Relaxed structures: La2AsTe

In La2AsTe, one Te atom in 13 was replaced by P, Br or I. All runs used one cell of 52 atoms, in which the atoms and the lattice relaxed.

La2AsTe (R3m), relaxed in PBEsol:
{"group": "R3m", "cell": {"a": 4.305, "c": 23.009}, "sites": [["As", "3a", 0, 0, 0.5926], ["La", "3a", 0, 0, 0.0002], ["La", "3a", 0, 0, 0.1873], ["Te", "3a", 0, 0, 0.7612]]}

La2AsTe (R3m), relaxed in r2SCAN+D4:
{"group": "R3m", "cell": {"a": 4.363, "c": 23.229}, "sites": [["As", "3a", 0, 0, 0.4075], ["La", "3a", 0, 0, 0.0002], ["La", "3a", 0, 0, 0.8122], ["Te", "3a", 0, 0, 0.2386]]}

P substituting for Te in La2AsTe (R3m), 1 in 13, relaxed in r2SCAN:
{"group": "R3", "cell": {"a": 15.771, "c": 23.173}, "sites": [["As", "3a", 0, 0, 0.4084], ["As", "9b", 0.0276, 0.438, 0.073], ["As", "9b", 0.0511, 0.8712, 0.7406], ["As", "9b", 0.1027, 0.7455, 0.0747], ["As", "9b", 0.1795, 0.0515, 0.0751], ["La", "3a", 0, 0, 0.0008], ["La", "3a", 0, 0, 0.8118], ["La", "9b", 0.0268, 0.4367, 0.6673], ["La", "9b", 0.027, 0.4356, 0.4785], ["La", "9b", 0.0479, 0.8768, 0.3292], ["La", "9b", 0.0488, 0.8784, 0.1508], ["La", "9b", 0.1018, 0.7439, 0.4781], ["La", "9b", 0.1027, 0.7427, 0.6673], ["La", "9b", 0.1796, 0.0512, 0.6666], ["La", "9b", 0.1802, 0.0518, 0.4787], ["P", "3a", 0, 0, 0.2384], ["Te", "9b", 0.0252, 0.4345, 0.9053], ["Te", "9b", 0.0513, 0.8716, 0.5718], ["Te", "9b", 0.1024, 0.7453, 0.9051], ["Te", "9b", 0.1793, 0.052, 0.9052]]}

P substituting for Te in La2AsTe (R3m), 1 in 13, relaxed in PBEsol:
{"group": "R3", "cell": {"a": 15.51, "c": 22.893}, "sites": [["As", "3a", 0, 0, 0.4085], ["As", "9b", 0.0278, 0.4383, 0.0727], ["As", "9b", 0.0513, 0.8714, 0.7404], ["As", "9b", 0.1027, 0.7457, 0.0745], ["As", "9b", 0.1795, 0.0515, 0.075], ["La", "3a", 0, 0, 0.0003], ["La", "3a", 0, 0, 0.8124], ["La", "9b", 0.0269, 0.4366, 0.6667], ["La", "9b", 0.027, 0.4354, 0.4789], ["La", "9b", 0.0475, 0.8764, 0.3289], ["La", "9b", 0.0488, 0.8779, 0.1511], ["La", "9b", 0.1018, 0.7437, 0.4786], ["La", "9b", 0.1028, 0.7427, 0.6668], ["La", "9b", 0.1797, 0.0514, 0.6661], ["La", "9b", 0.1802, 0.0518, 0.4793], ["P", "3a", 0, 0, 0.2387], ["Te", "9b", 0.0252, 0.4346, 0.9057], ["Te", "9b", 0.0514, 0.8716, 0.572], ["Te", "9b", 0.1024, 0.7456, 0.9052], ["Te", "9b", 0.1792, 0.052, 0.9053]]}

Br substituting for Te in La2AsTe (R3m), 1 in 13, relaxed in r2SCAN:
{"group": "R3", "cell": {"a": 15.759, "c": 23.296}, "sites": [["As", "3a", 0, 0, 0.4057], ["As", "9b", 0.0255, 0.4365, 0.0745], ["As", "9b", 0.0516, 0.8723, 0.741], ["As", "9b", 0.1023, 0.7437, 0.0744], ["As", "9b", 0.1796, 0.0513, 0.0744], ["Br", "3a", 0, 0, 0.2367], ["La", "3a", 0, 0, 0.0006], ["La", "3a", 0, 0, 0.8124], ["La", "9b", 0.0252, 0.4353, 0.6672], ["La", "9b", 0.0254, 0.4354, 0.4788], ["La", "9b", 0.0513, 0.8703, 0.3347], ["La", "9b", 0.0516, 0.871, 0.1442], ["La", "9b", 0.1023, 0.7431, 0.479], ["La", "9b", 0.1024, 0.7436, 0.6671], ["La", "9b", 0.179, 0.0511, 0.4784], ["La", "9b", 0.1799, 0.0519, 0.6671], ["Te", "9b", 0.0278, 0.4381, 0.9053], ["Te", "9b", 0.0516, 0.8721, 0.5719], ["Te", "9b", 0.1046, 0.7431, 0.9053], ["Te", "9b", 0.1798, 0.0514, 0.9055]]}

Br substituting for Te in La2AsTe (R3m), 1 in 13, relaxed in PBEsol:
{"group": "R3", "cell": {"a": 15.488, "c": 23.02}, "sites": [["As", "3a", 0, 0, 0.4059], ["As", "9b", 0.0259, 0.4368, 0.0741], ["As", "9b", 0.0516, 0.8722, 0.7408], ["As", "9b", 0.1025, 0.7438, 0.0742], ["As", "9b", 0.1796, 0.0513, 0.0742], ["Br", "3a", 0, 0, 0.2375], ["La", "3a", 0, 0, 0.8128], ["La", "3a", 0, 0, 0.9999], ["La", "9b", 0.0254, 0.4353, 0.6666], ["La", "9b", 0.0256, 0.4353, 0.4793], ["La", "9b", 0.0509, 0.8707, 0.3338], ["La", "9b", 0.0515, 0.8714, 0.1451], ["La", "9b", 0.1022, 0.7431, 0.4795], ["La", "9b", 0.1024, 0.7435, 0.6665], ["La", "9b", 0.1791, 0.0511, 0.4792], ["La", "9b", 0.1799, 0.0519, 0.6665], ["Te", "9b", 0.0275, 0.4379, 0.9055], ["Te", "9b", 0.0516, 0.872, 0.5722], ["Te", "9b", 0.1043, 0.7434, 0.9055], ["Te", "9b", 0.1797, 0.0515, 0.9056]]}

I substituting for Te in La2AsTe (R3m), 1 in 13, relaxed in r2SCAN:
{"group": "R3", "cell": {"a": 15.781, "c": 23.334}, "sites": [["As", "3a", 0, 0, 0.5938], ["As", "9b", 0.0264, 0.5907, 0.2592], ["As", "9b", 0.0513, 0.1796, 0.9259], ["As", "9b", 0.102, 0.3581, 0.2584], ["As", "9b", 0.1792, 0.1277, 0.2589], ["I", "3a", 0, 0, 0.762], ["La", "3a", 0, 0, 0.1876], ["La", "3a", 0, 0, 0.9996], ["La", "9b", 0.0252, 0.5895, 0.6664], ["La", "9b", 0.0261, 0.5901, 0.8542], ["La", "9b", 0.051, 0.179, 0.5215], ["La", "9b", 0.0516, 0.1798, 0.3328], ["La", "9b", 0.1021, 0.3584, 0.6663], ["La", "9b", 0.1025, 0.3583, 0.8544], ["La", "9b", 0.183, 0.1302, 0.6645], ["La", "9b", 0.1833, 0.1309, 0.8571], ["Te", "9b", 0.028, 0.5907, 0.428], ["Te", "9b", 0.0511, 0.1797, 0.0946], ["Te", "9b", 0.1043, 0.3605, 0.4282], ["Te", "9b", 0.1794, 0.1279, 0.4281]]}

I substituting for Te in La2AsTe (R3m), 1 in 13, relaxed in PBEsol:
{"group": "R3", "cell": {"a": 15.508, "c": 23.055}, "sites": [["As", "3a", 0, 0, 0.5939], ["As", "9b", 0.0264, 0.5905, 0.2594], ["As", "9b", 0.0513, 0.1796, 0.9261], ["As", "9b", 0.1022, 0.3583, 0.2587], ["As", "9b", 0.1793, 0.1279, 0.2592], ["I", "3a", 0, 0, 0.7616], ["La", "3a", 0, 0, 0.0002], ["La", "3a", 0, 0, 0.1871], ["La", "9b", 0.0253, 0.5896, 0.6669], ["La", "9b", 0.026, 0.59, 0.8537], ["La", "9b", 0.0511, 0.179, 0.5208], ["La", "9b", 0.0515, 0.1797, 0.3334], ["La", "9b", 0.1021, 0.3584, 0.6669], ["La", "9b", 0.1025, 0.3585, 0.8539], ["La", "9b", 0.1825, 0.1299, 0.6654], ["La", "9b", 0.1827, 0.1304, 0.8561], ["Te", "9b", 0.0278, 0.5906, 0.4278], ["Te", "9b", 0.0511, 0.1797, 0.0944], ["Te", "9b", 0.1041, 0.3603, 0.428], ["Te", "9b", 0.1794, 0.128, 0.4278]]}

I substituting for Te in La2AsTe (R3m), 1 in 13, relaxed in r2SCAN+D4:
{"group": "R3", "cell": {"a": 15.724, "c": 23.271}, "sites": [["As", "3a", 0, 0, 0.4062], ["As", "9b", 0.0248, 0.4353, 0.0748], ["As", "9b", 0.0514, 0.8722, 0.741], ["As", "9b", 0.1024, 0.7427, 0.0741], ["As", "9b", 0.1796, 0.0513, 0.0741], ["I", "3a", 0, 0, 0.238], ["La", "3a", 0, 0, 0.0003], ["La", "3a", 0, 0, 0.8125], ["La", "9b", 0.025, 0.4358, 0.479], ["La", "9b", 0.025, 0.4354, 0.667], ["La", "9b", 0.0524, 0.8692, 0.1431], ["La", "9b", 0.0527, 0.8699, 0.3354], ["La", "9b", 0.1023, 0.7438, 0.6669], ["La", "9b", 0.1027, 0.7433, 0.4792], ["La", "9b", 0.179, 0.051, 0.4786], ["La", "9b", 0.1797, 0.0516, 0.667], ["Te", "9b", 0.0271, 0.4375, 0.9052], ["Te", "9b", 0.0514, 0.872, 0.572], ["Te", "9b", 0.1039, 0.7426, 0.9054], ["Te", "9b", 0.1797, 0.0511, 0.9055]]}
